Relaxed structures: SrCu2O3

In SrCu2O3, every Sr atom was replaced by Cd, Ba or Pb. Each began in the structure of SrCu2O3, and the atoms and the lattice relaxed within its symmetry.

SrCu2O3 (Pmmn), relaxed in PBEsol (Quantum ESPRESSO):
{"group": "Pmmn", "origin": 2, "cell": {"a": 3.923, "b": 11.416, "c": 3.479}, "sites": [["Cu", "4e", 0.25, 0.5849, 0.5009], ["O", "2b", 0.25, 0.75, 0.5025], ["O", "4e", 0.25, 0.08, 0.4994], ["Sr", "2a", 0.25, 0.25, 0.9987]]}

CdCu2O3 (Pmmn), relaxed in PBEsol (Quantum ESPRESSO):
{"group": "Pmmn", "origin": 2, "cell": {"a": 3.97, "b": 9.796, "c": 3.623}, "sites": [["Cd", "2a", 0.25, 0.25, 0.8198], ["Cu", "4e", 0.25, 0.586, 0.6557], ["O", "2b", 0.25, 0.75, 0.9242], ["O", "4e", 0.25, 0.0792, 0.3829]]}

BaCu2O3 (Cmmm), relaxed in PBEsol (Quantum ESPRESSO) (doubtful):
{"group": "Cmmm", "cell": {"a": 3.975, "b": 11.484, "c": 3.872}, "sites": [["Ba", "2a", 0, 0, 0], ["Cu", "4j", 0, 0.3361, 0.5], ["O", "2c", 0, 0.5, 0.5], ["O", "4j", 0, 0.1736, 0.5]]}

PbCu2O3 (Pmmn), relaxed in PBEsol (Quantum ESPRESSO):
{"group": "Pmmn", "origin": 2, "cell": {"a": 3.954, "b": 11.078, "c": 3.793}, "sites": [["Cu", "4e", 0.25, 0.5881, 0.5513], ["O", "2b", 0.25, 0.75, 0.6968], ["O", "4e", 0.25, 0.0776, 0.4475], ["Pb", "2a", 0.25, 0.25, 0.9514]]}

PbCu2O3 (Pmmn), relaxed in r2SCAN (VASP):
{"group": "Pmmn", "origin": 2, "cell": {"a": 3.951, "b": 11.256, "c": 3.885}, "sites": [["Cu", "4e", 0.25, 0.587, 0.5238], ["O", "2b", 0.25, 0.75, 0.6388], ["O", "4e", 0.25, 0.0791, 0.4559], ["Pb", "2a", 0.25, 0.25, 0.0219]]}

CdCu2O3 (Pmmn), held on the lattice of SrCu2O3, relaxed in PBEsol (Quantum ESPRESSO):
{"group": "Pmmn", "origin": 2, "cell": {"a": 3.923, "b": 11.417, "c": 3.479}, "sites": [["Cd", "2a", 0.25, 0.25, 0.8951], ["Cu", "4e", 0.25, 0.5867, 0.5887], ["O", "2b", 0.25, 0.75, 0.7706], ["O", "4e", 0.25, 0.0813, 0.4657]]}

CdCu2O3 (Pmmn), held on the lattice of SrCu2O3, relaxed in r2SCAN (VASP):
{"group": "Pmmn", "origin": 2, "cell": {"a": 3.939, "b": 11.485, "c": 3.515}, "sites": [["Cd", "2a", 0.25, 0.25, 0.9003], ["Cu", "4e", 0.25, 0.5864, 0.5871], ["O", "2b", 0.25, 0.75, 0.7664], ["O", "4e", 0.25, 0.082, 0.4682]]}
